Crystal record: YTi2CoH6 (Amm2)

YTi2CoH6 was built from ScV2CoH6 (Amm2; itself made from ZrCoH3 by substitution) by replacing Sc by Y, then replacing V by Ti.

How was it computed?
The geometry is from LDA (420 eV cutoff) under symmetry constraints. Values from the machine-learned potential MACE-MPA-0 follow a separate relaxation.

Computing times, on virtual CPUs of a shared Intel Xeon (Granite Rapids) server
Method | k-points | One run
LDA | 7×10×10 | 90 s on 1 CPU
r2SCAN | 7×10×10 | 88 s on 1 CPU
MACE-MPA-0 | n/a | under 1 s on 1 CPU
One run is the wall time to compute the 10-atom cell from scratch, at fixed geometry with those k-points, plus any analysis of its bands, orbitals and charges, which differs between methods.

A machine-learned potential finds that this structure, once disturbed, distorts and gains at least 33 meV per atom. The density of states is a broadened average over interpolated bands, and can be 20% or more from the value at the Fermi level itself. The properties listed below are for a state with no moment on Co.

Where are the atoms?
data_YTi2CoH6
_symmetry_space_group_name_H-M 'Amm2'
_symmetry_Int_Tables_number 38
_cell_length_a 4.264
_cell_length_b 3.562
_cell_length_c 10.775
_cell_angle_alpha 90
_cell_angle_beta 90
_cell_angle_gamma 90
loop_
_atom_site_label
_atom_site_fract_x
_atom_site_fract_y
_atom_site_fract_z
H1 0.5 0 0.603
H2 0.2022 0 0.1813
H3 0.2191 0 0.8114
H4 0 0 0.4419
Y1 0.5 0 0.3427
Ti1 0.5 0 0.0616
Ti2 0 0 0.6339
Co1 0 0 0.9314

What does the calculation predict?
Formation energy (eV/atom): LDA gives −0.479, MACE-MPA-0 gives −0.382
Volume per atom (Å³): LDA gives 8.18, MACE-MPA-0 gives 8.60
Bulk modulus (GPa): MACE-MPA-0 gives 111
Density of states at E_F (states/eV per atom): LDA gives 0.47

It has no band gap in LDA, and the states at the Fermi level are mainly Ti d and Co d.

What is known of its stability?
At 0 K, MACE-MPA-0 finds no imaginary vibration in a supercell of 80 atoms.